Relaxed structures from a DFT study of a vacancy on O's site in Ga2O3 (R-3c); neutral

They can include metastable forms, forms that only their symmetry keeps from distorting, and reference structures, such as a clean host or a free molecule. Many lattices were held, and may come from another functional.

A supercell with the defect (32 Ga and 47 O atoms), relaxed in r2SCAN:
79
Lattice="-4.9964 -8.6539 0 -9.9927 0 0 -4.9964 -2.8846 -8.9768" pbc="T T T"
Ga -9.988 -8.659 -8.684
Ga -14.993 -8.645 -8.683
Ga -7.508 -4.36 -8.691
Ga -12.488 -4.329 -8.689
O -14.002 -10.09 -7.856
O -16.711 -8.793 -7.886
O -14.22 -7.069 -7.853
O -9.23 -7.093 -7.85
O -11.502 -5.772 -7.864
O -9.236 -4.46 -7.859
O -6.784 -2.762 -7.871
O -9.026 -10.125 -7.835
O -11.724 -8.791 -7.842
O -6.506 -5.777 -7.839
O -14.221 -4.431 -7.825
O -11.734 -2.773 -7.848
Ga -5.079 -2.884 -7.098
Ga -7.48 -7.288 -7.034
Ga -12.48 -7.205 -7.026
Ga -9.991 -2.877 -7.03
Ga -12.499 -10.081 -6.434
Ga -14.981 -5.777 -6.436
Ga -9.982 -5.769 -6.439
Ga -17.588 -10.351 -6.243
O -10.707 -10.263 -5.613
O -15.726 -10.236 -5.606
O -8.237 -8.588 -5.611
O -13.238 -8.505 -5.61
O -15.964 -7.218 -5.61
O -10.967 -7.208 -5.612
O -8.241 -5.925 -5.613
O -13.234 -5.848 -5.613
O -10.73 -4.195 -5.615
O -5.712 -4.164 -5.61
O -8.452 -2.886 -5.611
Ga -12.574 -4.112 -4.941
Ga -14.981 -8.657 -4.785
Ga -9.982 -8.648 -4.789
Ga -7.503 -4.346 -4.79
Ga -7.483 -7.218 -4.198
Ga -12.478 -7.145 -4.19
Ga -9.986 -2.89 -4.192
Ga -5.08 -2.884 -4.127
O -6.505 -8.651 -3.361
O -11.502 -8.647 -3.385
O -14.225 -7.327 -3.372
O -9.223 -7.349 -3.371
O -11.723 -5.617 -3.351
O -6.728 -5.628 -3.381
O -9.005 -4.333 -3.369
O -4.028 -4.295 -3.392
O -11.725 -2.994 -3.364
O -6.782 -3.002 -3.35
O -9.236 -1.304 -3.362
O -4.23 -1.336 -3.397
Ga -10 -5.775 -2.544
Ga -4.991 -5.764 -2.539
Ga -7.507 -1.408 -2.529
Ga -2.494 -1.438 -2.532
Ga -10.002 -8.647 -1.952
Ga -12.475 -4.342 -1.995
Ga -14.984 -8.644 -1.947
Ga -7.509 -4.321 -1.943
O -13.242 -8.77 -1.114
O -8.26 -8.797 -1.137
O -10.746 -7.09 -1.122
O -5.764 -7.084 -1.118
O -13.481 -5.77 -1.123
O -8.476 -5.77 -1.123
O -10.74 -4.451 -1.131
O -5.76 -4.457 -1.131
O -3.252 -2.771 -1.129
O -8.261 -2.746 -1.109
O -10.972 -1.433 -1.106
O -5.974 -1.449 -1.137
Ga -7.509 -7.219 -0.304
Ga -10.003 -2.891 -0.294
Ga -4.993 -2.894 -0.298
Ga -12.474 -7.195 -0.237

A supercell with the defect (64 Ga and 95 O atoms), relaxed in r2SCAN:
159
Lattice="9.9927 -5.7693 -4.4884 0 11.5386 -4.4884 9.9927 5.7693 4.4884" pbc="T T T"
O 10.759 4.224 -7.828
O 10.958 7.179 -7.828
Ga 9.905 5.769 -7.096
Ga 10.008 2.886 -6.429
Ga 7.478 7.218 -6.436
Ga 12.395 6.984 -6.273
O 9.237 -1.571 -5.603
O 11.735 0.151 -5.615
O 9.018 1.451 -5.608
O 11.745 2.816 -5.606
O 9.271 4.496 -5.61
O 6.516 5.769 -5.61
O 9.272 7.042 -5.61
O 4.239 7.082 -5.609
O 14.242 7.07 -5.612
O 11.743 8.726 -5.614
O 6.743 8.779 -5.601
O 9.018 10.087 -5.612
O 14.001 10.085 -5.615
Ga 12.388 4.573 -4.965
Ga 10.008 0.005 -4.78
Ga 7.478 4.32 -4.784
Ga 14.976 8.64 -4.793
Ga 4.997 8.653 -4.775
Ga 10.007 8.652 -4.79
Ga 9.995 -2.888 -4.189
Ga 7.501 1.44 -4.192
Ga 12.507 1.509 -4.179
Ga 4.988 5.768 -4.189
Ga 14.995 5.76 -4.192
Ga 2.501 10.097 -4.208
Ga 7.501 10.093 -4.191
Ga 12.495 10.09 -4.201
Ga 17.461 10.078 -4.215
Ga 9.904 5.769 -4.123
O 8.256 -3.027 -3.351
O 5.761 -1.314 -3.362
O 10.757 -1.321 -3.362
O 8.488 0 -3.366
O 13.465 0 -3.366
O 5.761 1.313 -3.369
O 10.757 1.322 -3.37
O 15.747 1.314 -3.361
O 8.256 3.026 -3.38
O 5.97 4.32 -3.369
O 15.985 4.329 -3.362
O 10.958 4.359 -3.392
O 3.251 5.643 -3.366
O 8.2 5.645 -3.351
O 13.251 5.657 -3.37
O 5.743 7.343 -3.362
O 10.758 7.315 -3.392
O 15.753 7.34 -3.365
O 0.761 7.356 -3.364
O 8.483 8.639 -3.372
O 13.471 8.649 -3.366
O 3.479 8.658 -3.366
O 18.476 8.668 -3.359
O 5.761 9.967 -3.367
O 10.754 9.952 -3.367
O 15.735 9.965 -3.37
O 3.26 11.651 -3.366
O 8.264 11.664 -3.37
O 13.243 11.664 -3.365
O 18.193 11.662 -3.38
O 13.265 3.028 -3.333
Ga 12.507 -1.504 -2.553
Ga 7.501 -1.441 -2.539
Ga 4.986 2.878 -2.538
Ga 9.995 2.888 -2.543
Ga 14.988 2.887 -2.539
Ga 2.503 7.218 -2.53
Ga 7.468 7.229 -2.516
Ga 12.494 7.21 -2.525
Ga 17.494 7.214 -2.541
Ga 5.003 11.546 -2.54
Ga 10 11.534 -2.541
Ga 14.981 11.539 -2.543
Ga 10.007 -0.005 -1.951
Ga 14.971 -0.002 -1.955
Ga 12.509 4.318 -2.005
Ga 14.989 8.654 -1.957
Ga 7.501 12.978 -1.953
Ga 12.491 12.984 -1.952
Ga 5 -0.003 -1.948
Ga 2.493 4.331 -1.939
Ga 7.477 4.327 -1.937
Ga 17.492 4.33 -1.946
Ga 4.983 8.668 -1.938
Ga 9.987 8.655 -1.947
O 4.018 -1.449 -1.127
O 1.746 -0.121 -1.115
O 6.745 -0.135 -1.124
O 11.735 -0.15 -1.117
O 16.718 -0.134 -1.131
O 4.244 1.565 -1.128
O 9.237 1.57 -1.129
O 14.233 1.566 -1.106
O 19.223 1.567 -1.112
O 1.511 2.878 -1.111
O 6.513 2.88 -1.123
O 11.503 2.891 -1.132
O 16.506 2.888 -1.12
O 4.239 4.202 -1.135
O 9.23 4.202 -1.131
O 14.237 4.204 -1.115
O 6.725 5.902 -1.112
O 11.739 5.89 -1.129
O 16.738 5.904 -1.119
O 4.009 7.223 -1.117
O 9.011 7.207 -1.128
O 14.01 7.217 -1.116
O 6.734 8.528 -1.118
O 11.728 8.519 -1.127
O 16.735 8.528 -1.13
O 4.248 10.24 -1.122
O 9.238 10.225 -1.123
O 14.232 10.226 -1.122
O 6.527 11.538 -1.122
O 11.508 11.538 -1.121
O 9.238 12.851 -1.12
O 6.735 14.549 -1.125
O 11.728 14.557 -1.116
O 9.011 15.869 -1.115
Ga 7.499 1.439 -0.297
Ga 12.486 1.439 -0.305
Ga 17.47 1.441 -0.306
Ga 4.978 5.771 -0.287
Ga 10.001 5.767 -0.298
Ga 14.993 5.771 -0.296
Ga 7.501 10.099 -0.29
Ga 12.492 10.092 -0.292
Ga 9.987 14.422 -0.295
Ga 2.516 1.449 -0.244
Ga 4.994 2.881 0.297
Ga 9.997 2.885 0.289
Ga 14.979 2.891 0.295
Ga 7.492 7.208 0.306
Ga 12.492 7.205 0.299
Ga 10.001 11.543 0.298
O 5.992 1.44 1.118
O 10.976 1.441 1.119
O 15.964 1.448 1.126
O 3.269 2.737 1.096
O 8.259 2.757 1.121
O 13.24 2.755 1.125
O 5.753 4.454 1.119
O 10.75 4.457 1.123
O 8.481 5.769 1.123
O 13.478 5.769 1.123
O 10.751 7.08 1.122
O 8.259 8.781 1.124
O 13.24 8.783 1.121
O 10.976 10.097 1.126
O 8.264 11.412 1.127
Ga 7.491 4.329 1.94
Ga 12.492 4.333 1.945
Ga 9.997 8.653 1.956
Ga 9.999 5.771 2.542

A supercell with the defect (32 Ga and 47 O atoms), relaxed in HSE06:
79
Lattice="-4.9859 -8.6358 0 -9.9717 0 0 -4.9859 -2.8786 -8.9693" pbc="T T T"
Ga -14.962 -8.627 -8.67
Ga -9.969 -8.642 -8.671
Ga -7.495 -4.353 -8.68
Ga -12.464 -4.319 -8.675
O -16.677 -8.77 -7.882
O -11.482 -5.76 -7.856
O -9.217 -4.449 -7.852
O -6.771 -2.759 -7.865
O -13.977 -10.069 -7.848
O -9.012 -10.105 -7.825
O -11.7 -8.771 -7.834
O -14.191 -7.056 -7.844
O -9.211 -7.081 -7.842
O -6.496 -5.764 -7.832
O -14.192 -4.418 -7.816
O -11.71 -2.768 -7.84
Ga -5.073 -2.878 -7.098
Ga -7.466 -7.272 -7.032
Ga -12.456 -7.19 -7.023
Ga -9.972 -2.871 -7.027
Ga -12.476 -10.059 -6.424
Ga -14.951 -5.764 -6.425
Ga -9.963 -5.758 -6.429
Ga -17.549 -10.323 -6.233
O -15.695 -10.212 -5.599
O -10.688 -10.241 -5.607
O -8.223 -8.572 -5.606
O -13.214 -8.489 -5.605
O -15.93 -7.202 -5.604
O -10.944 -7.193 -5.606
O -8.226 -5.91 -5.607
O -13.209 -5.832 -5.606
O -10.71 -4.188 -5.61
O -5.704 -4.156 -5.604
O -8.433 -2.879 -5.605
Ga -12.55 -4.103 -4.944
Ga -14.95 -8.637 -4.783
Ga -9.964 -8.63 -4.788
Ga -7.49 -4.336 -4.789
Ga -7.469 -7.202 -4.189
Ga -12.453 -7.128 -4.18
Ga -9.968 -2.883 -4.183
Ga -5.074 -2.877 -4.115
O -11.482 -8.629 -3.38
O -6.496 -8.632 -3.357
O -14.196 -7.308 -3.368
O -9.204 -7.332 -3.368
O -6.715 -5.617 -3.377
O -8.99 -4.323 -3.364
O -4.024 -4.285 -3.389
O -11.702 -2.986 -3.361
O -9.218 -1.302 -3.357
O -4.222 -1.336 -3.393
O -11.698 -5.61 -3.341
O -6.769 -2.993 -3.344
Ga -9.98 -5.763 -2.544
Ga -4.982 -5.75 -2.54
Ga -7.494 -1.403 -2.528
Ga -2.491 -1.436 -2.534
Ga -12.45 -4.334 -1.989
Ga -14.955 -8.626 -1.939
Ga -9.984 -8.629 -1.945
Ga -7.496 -4.31 -1.935
O -13.218 -8.75 -1.112
O -8.247 -8.776 -1.136
O -10.725 -7.078 -1.12
O -5.755 -7.071 -1.115
O -13.454 -5.757 -1.121
O -8.457 -5.758 -1.121
O -10.72 -4.439 -1.128
O -5.752 -4.446 -1.129
O -3.249 -2.767 -1.127
O -8.248 -2.742 -1.105
O -10.948 -1.431 -1.104
O -5.961 -1.445 -1.135
Ga -7.496 -7.204 -0.307
Ga -9.984 -2.885 -0.297
Ga -4.985 -2.888 -0.301
Ga -12.449 -7.178 -0.24

A supercell with the defect (32 Ga and 47 O atoms), relaxed in PBEsol:
79
Lattice="-5.0039 -8.667 0 -10.0078 0 0 -5.0039 -2.889 -8.9679" pbc="T T T"
Ga -15.019 -8.659 -8.663
Ga -10.006 -8.671 -8.666
Ga -7.52 -4.367 -8.673
Ga -12.509 -4.336 -8.67
O -16.74 -8.814 -7.869
O -11.519 -5.782 -7.856
O -9.252 -4.468 -7.851
O -6.796 -2.764 -7.861
O -14.024 -10.106 -7.847
O -9.04 -10.139 -7.828
O -11.746 -8.805 -7.833
O -14.246 -7.078 -7.843
O -9.246 -7.101 -7.841
O -6.516 -5.786 -7.831
O -14.244 -4.438 -7.813
O -11.755 -2.775 -7.838
Ga -5.087 -2.887 -7.098
Ga -7.493 -7.298 -7.033
Ga -12.502 -7.216 -7.026
Ga -10.008 -2.882 -7.028
Ga -12.52 -10.096 -6.418
Ga -15.005 -5.785 -6.419
Ga -9.999 -5.778 -6.424
Ga -17.613 -10.36 -6.234
O -15.75 -10.253 -5.598
O -10.723 -10.281 -5.607
O -8.251 -8.598 -5.604
O -13.259 -8.516 -5.603
O -15.992 -7.228 -5.603
O -10.988 -7.219 -5.605
O -13.254 -5.859 -5.606
O -8.254 -5.937 -5.607
O -10.748 -4.199 -5.611
O -5.722 -4.169 -5.604
O -8.468 -2.89 -5.604
Ga -12.592 -4.122 -4.937
Ga -15.005 -8.669 -4.786
Ga -9.999 -8.661 -4.792
Ga -7.516 -4.352 -4.793
Ga -12.498 -7.155 -4.176
Ga -7.497 -7.229 -4.184
Ga -10.003 -2.892 -4.179
Ga -5.089 -2.889 -4.114
O -11.519 -8.659 -3.381
O -6.515 -8.663 -3.356
O -9.241 -7.361 -3.366
O -14.248 -7.339 -3.366
O -11.745 -5.618 -3.352
O -6.744 -5.634 -3.376
O -9.019 -4.339 -3.365
O -4.034 -4.302 -3.387
O -11.745 -3 -3.358
O -9.253 -1.303 -3.356
O -4.238 -1.336 -3.395
O -6.794 -3.008 -3.346
Ga -10.018 -5.783 -2.549
Ga -5.002 -5.773 -2.544
Ga -7.52 -1.409 -2.533
Ga -2.5 -1.44 -2.537
Ga -12.497 -4.348 -1.982
Ga -15.008 -8.658 -1.935
Ga -10.019 -8.659 -1.941
Ga -7.523 -4.327 -1.932
O -13.263 -8.787 -1.112
O -8.274 -8.812 -1.135
O -10.765 -7.099 -1.121
O -5.774 -7.093 -1.116
O -13.504 -5.778 -1.12
O -8.494 -5.778 -1.12
O -10.759 -4.461 -1.127
O -5.77 -4.466 -1.129
O -3.259 -2.773 -1.128
O -8.275 -2.749 -1.106
O -10.992 -1.435 -1.102
O -5.987 -1.45 -1.135
Ga -7.523 -7.229 -0.311
Ga -10.02 -2.896 -0.301
Ga -5.003 -2.898 -0.305
Ga -12.497 -7.206 -0.245
